Relaxed structures: RbKPb2Sb2

In RbKPb2Sb2, a fraction x of the K atoms was replaced by Na. Every composition used one cell of 12 atoms with 2 of these sites, and the atoms and the lattice relaxed.

RbKPb2Sb2 (Cm), relaxed in PBEsol:
{"group": "Cm", "cell": {"a": 7.851, "b": 4.554, "c": 12.879, "beta": 90.01}, "sites": [["K", "2a", 0.1665, 0.5, 0.4906], ["Pb", "2a", 0.3322, 0, 0.2901], ["Pb", "2a", 0.3345, 0, 0.7773], ["Rb", "2a", 0.0002, 0, 0.9914], ["Sb", "2a", 0.0007, 0, 0.6656], ["Sb", "2a", 0.166, 0.5, 0.1787]]}

RbKPb2Sb2 (Cm), relaxed in r2SCAN:
{"group": "Cm", "cell": {"a": 7.941, "b": 4.599, "c": 13.007, "beta": 90.01}, "sites": [["K", "2a", 0.1666, 0.5, 0.4901], ["Pb", "2a", 0.3326, 0, 0.2903], ["Pb", "2a", 0.3341, 0, 0.7763], ["Rb", "2a", 0.0001, 0, 0.9909], ["Sb", "2a", 0.0004, 0, 0.666], ["Sb", "2a", 0.1662, 0.5, 0.1802]]}

RbKPb2Sb2 (Cm), relaxed in HSE06:
{"group": "Cm", "cell": {"a": 7.913, "b": 4.562, "c": 13.217, "beta": 90.0}, "sites": [["K", "2a", 0.3333, 0, 0.4912], ["Pb", "2a", 0.1663, 0.5, 0.2883], ["Pb", "2a", 0.1671, 0.5, 0.7755], ["Rb", "2a", 0, 0, 0.9919], ["Sb", "2a", 0.0002, 0, 0.667], ["Sb", "2a", 0.3331, 0, 0.1799]]}

Rb2KNaPb4Sb4 (Cm), relaxed in r2SCAN:
{"group": "Cm", "cell": {"a": 26.598, "b": 4.581, "c": 7.902, "beta": 107.17}, "sites": [["K", "2a", 0.2555, 0.5, 0.4216], ["Na", "2a", 0.2532, 0, 0.9195], ["Pb", "2a", 0.1119, 0.5, 0.9456], ["Pb", "2a", 0.1182, 0, 0.4533], ["Pb", "2a", 0.3497, 0.5, 0.1769], ["Pb", "2a", 0.3511, 0, 0.6894], ["Rb", "2a", 0.0034, 0, 0.0029], ["Rb", "2a", 0.0044, 0.5, 0.5046], ["Sb", "2a", 0.1706, 0, 0.1603], ["Sb", "2a", 0.1738, 0.5, 0.685], ["Sb", "2a", 0.4063, 0.5, 0.5707], ["Sb", "2a", 0.4081, 0, 0.0765]]}

Rb2KNaPb4Sb4 (Cm), relaxed in HSE06:
{"group": "Cm", "cell": {"a": 27.03, "b": 4.541, "c": 7.871, "beta": 106.8}, "sites": [["K", "2a", 0.2442, 0, 0.5781], ["Na", "2a", 0.2485, 0.5, 0.0826], ["Pb", "2a", 0.1478, 0.5, 0.3065], ["Pb", "2a", 0.1489, 0, 0.8218], ["Pb", "2a", 0.3815, 0.5, 0.5479], ["Pb", "2a", 0.3874, 0, 0.0548], ["Rb", "2a", 0.4965, 0, 0.4949], ["Rb", "2a", 0.4971, 0.5, 0.9991], ["Sb", "2a", 0.091, 0.5, 0.9217], ["Sb", "2a", 0.0941, 0, 0.4289], ["Sb", "2a", 0.327, 0, 0.317], ["Sb", "2a", 0.3298, 0.5, 0.8406]]}

RbNaPb2Sb2 (Cm), relaxed in PBEsol:
{"group": "Cm", "cell": {"a": 7.852, "b": 4.554, "c": 11.972, "beta": 90.05}, "sites": [["Na", "2a", 0.1664, 0.5, 0.4885], ["Pb", "2a", 0.3325, 0, 0.3145], ["Pb", "2a", 0.3344, 0, 0.7618], ["Rb", "2a", 0.0001, 0, 0.9951], ["Sb", "2a", 0.0004, 0, 0.6398], ["Sb", "2a", 0.1662, 0.5, 0.194]]}

RbNaPb2Sb2 (Cm), relaxed in r2SCAN:
{"group": "Cm", "cell": {"a": 7.922, "b": 4.588, "c": 12.134, "beta": 90.04}, "sites": [["Na", "2a", 0.1665, 0.5, 0.4885], ["Pb", "2a", 0.3328, 0, 0.3139], ["Pb", "2a", 0.334, 0, 0.7612], ["Rb", "2a", 0.0001, 0, 0.9945], ["Sb", "2a", 0.0002, 0, 0.6407], ["Sb", "2a", 0.1664, 0.5, 0.1951]]}

RbNaPb2Sb2 (Cm), relaxed in HSE06:
{"group": "Cm", "cell": {"a": 7.888, "b": 4.548, "c": 12.353, "beta": 90.04}, "sites": [["Na", "2a", 0.3332, 0, 0.4891], ["Pb", "2a", 0.1666, 0.5, 0.3118], ["Pb", "2a", 0.1669, 0.5, 0.76], ["Rb", "2a", 0, 0, 0.9962], ["Sb", "2a", 0.3333, 0, 0.195], ["Sb", "2a", 0.4999, 0.5, 0.6417]]}
